Relaxed structures: SrZrO3

The crystal structure of SrZrO3 was changed from Cmcm to I4/mcm, Imma or Pm-3m. The composition was held, and the atoms and the lattice relaxed within each structure's symmetry.

SrZrO3 (Cmcm), unstable to distortion according to a learned potential, relaxed in PBEsol (GPAW):
{"group": "Cmcm", "cell": {"a": 8.125, "b": 8.224, "c": 8.188}, "sites": [["O", "8e", 0.2092, 0.5, 0], ["O", "8f", 0, 0.2124, 0.0456], ["O", "8g", 0.2023, 0.2455, 0.75], ["Sr", "4c", 0, 0.0117, 0.75], ["Sr", "4c", 0, 0.4939, 0.25], ["Zr", "8d", 0.25, 0.25, 0]]}

SrZrO3 (Cmcm), unstable to distortion according to a learned potential, relaxed in vdW-DF (SIESTA):
{"group": "Cmcm", "cell": {"a": 8.33, "b": 8.407, "c": 8.382}, "sites": [["O", "8e", 0.2118, 0.5, 0], ["O", "8f", 0, 0.2144, 0.5427], ["O", "8g", 0.2055, 0.2455, 0.25], ["Sr", "4c", 0, 0.0107, 0.25], ["Sr", "4c", 0, 0.4943, 0.75], ["Zr", "8d", 0.25, 0.25, 0]]}

SrZrO3 (I4/mcm), unstable to distortion according to a learned potential, relaxed in vdW-DF (SIESTA):
{"group": "I4/mcm", "cell": {"a": 5.882, "c": 8.483}, "sites": [["O", "4a", 0, 0, 0.25], ["O", "8h", 0.1958, 0.3042, 0], ["Sr", "4b", 0, 0.5, 0.25], ["Zr", "4c", 0, 0, 0]]}

SrZrO3 (Imma), relaxed in vdW-DF (SIESTA):
{"group": "Imma", "cell": {"a": 5.929, "b": 8.334, "c": 5.941}, "sites": [["O", "4e", 0, 0.25, 0.078], ["O", "8g", 0.25, 0.0425, 0.75], ["Sr", "4e", 0, 0.25, 0.5097], ["Zr", "4a", 0, 0, 0]]}

SrZrO3 (Pm-3m), unstable to distortion according to a learned potential, relaxed in vdW-DF (SIESTA):
{"group": "Pm-3m", "cell": {"a": 4.216}, "sites": [["O", "3d", 0, 0, 0.5], ["Sr", "1b", 0.5, 0.5, 0.5], ["Zr", "1a", 0, 0, 0]]}
